Relaxed structures: IrCo3

Biaxial strain was applied to IrCo3 in the (001) plane. Positive strain is tensile. Indices refer to the conventional cell of the ordered crystal (Cmc21). On the hexagonal axes of the simpler crystal in which Co and Ir aren't told apart, (001) is of the type {10-10}. The atoms and the rest of the lattice relaxed, so that the only stress is the imposed one.

IrCo3 (Cmc21), -0.8% biaxial strain in the (001) plane, spin-polarized, relaxed in PBE (VASP):
{"group": "Cmc2_1", "cell": {"a": 8.225, "b": 5.093, "c": 4.519}, "sites": [["Co", "4a", 0, 0.3785, 0.8347], ["Co", "8b", 0.2469, 0.3758, 0.1639], ["Ir", "4a", 0, 0.1272, 0.3375]]}

IrCo3 (Cmc21), +0.8% biaxial strain in the (001) plane, spin-polarized, relaxed in PBE (VASP):
{"group": "Cmc2_1", "cell": {"a": 8.358, "b": 5.175, "c": 4.469}, "sites": [["Co", "4a", 0, 0.3794, 0.8332], ["Co", "8b", 0.2473, 0.3758, 0.166], ["Ir", "4a", 0, 0.1284, 0.3349]]}

IrCo3 (Cmc21), +1.6% biaxial strain in the (001) plane, spin-polarized, relaxed in PBE (VASP):
{"group": "Cmc2_1", "cell": {"a": 8.424, "b": 5.217, "c": 4.445}, "sites": [["Co", "4a", 0, 0.3801, 0.1677], ["Co", "8b", 0.2476, 0.3757, 0.833], ["Ir", "4a", 0, 0.1291, 0.6664]]}

IrCo3 (Cmc21), +1.6% biaxial strain in the (001) plane, other dimensions held, spin-polarized, relaxed in PBE (VASP):
{"group": "Cmc2_1", "cell": {"a": 8.424, "b": 5.217, "c": 4.494}, "sites": [["Co", "4a", 0, 0.3796, 0.167], ["Co", "8b", 0.2473, 0.3755, 0.8338], ["Ir", "4a", 0, 0.128, 0.6654]]}
